Pd3Se2 (Cmcm)

The starting structure is a calculated one from the Alexandria database (agm002185169).

The geometry is from r2SCAN (our DFT code, 500 eV cutoff) under symmetry constraints. Single-point runs followed with the hybrid HSE06 (our DFT code). Values from PBEsol (our DFT code) and the machine-learned potential MACE-MPA-0 follow a separate relaxation.

Computing times, on virtual CPUs of a shared AMD EPYC server
Method | k-points | One run
r2SCAN (our DFT code) | 9×9×4 | 1.9 min on 1 CPU
r2SCAN (VASP) | 9×9×4 | not given
PBEsol (our DFT code) | 9×9×4 | 68 s on 1 CPU
r2SCAN+SOC (our DFT code) | 9×9×4 | 66 s on 4 CPUs
HSE06 (our DFT code) | 9×9×4 | 94 s on 12 CPUs
HISS (our DFT code) | 9×9×4 | 60 s on 12 CPUs
MACE-MPA-0 | n/a | under 1 s on 1 CPU
One run is the wall time to compute the 10-atom cell from scratch, at fixed geometry with those k-points, plus any analysis of its bands, orbitals and charges, which differs between methods.

HSE06 tends to make a metal's bands too wide and its moments too large, so a GGA is often nearer to measurement. The density of states is a broadened average over interpolated bands, and can be 20% or more from the value at the Fermi level itself.

The crystal is orthorhombic (Cmcm). Its primitive cell in extended XYZ format, in Å:
10
Lattice="1.7982 -6.1374 0 1.7982 6.1374 0 0 0 7.8074" pbc="T T T"
Se 0 0 0
Se 0 0 3.904
Se 1.798 -2.936 1.952
Se 1.798 2.936 5.856
Pd 1.798 -0.436 1.952
Pd 1.798 0.436 5.856
Pd 1.798 -2.012 4.444
Pd 1.798 2.012 3.363
Pd 1.798 2.012 0.541
Pd 1.798 -2.012 7.267

At 0 K, PBEsol finds no imaginary vibration at the zone centre, though MACE-MPA-0 finds it unstable, with imaginary vibration at the zone centre (down to 49i cm⁻¹).

Property | r2SCAN | HSE06 | PBEsol | MACE-MPA-0
Formation energy (eV/atom) | −0.257 | n/a | −0.258 | −0.225
Volume per atom (Å³) | 17.23 | n/a | 16.68 | 17.51
Bulk modulus (GPa) | n/a | n/a | 143 | 97
Density of states at E_F (states/eV per atom) | 0.59 | 0.47 | 0.60 | n/a
Shear modulus (GPa) | n/a | n/a | 34 | 18
Debye temperature from elasticity (K) | n/a | n/a | 251 | 184
Highest phonon at Γ (cm⁻¹) | n/a | n/a | 211 | 145

It has no band gap in r2SCAN, and the states at the Fermi level are mainly Pd d and Se p. It has none in HSE06 or HISS either.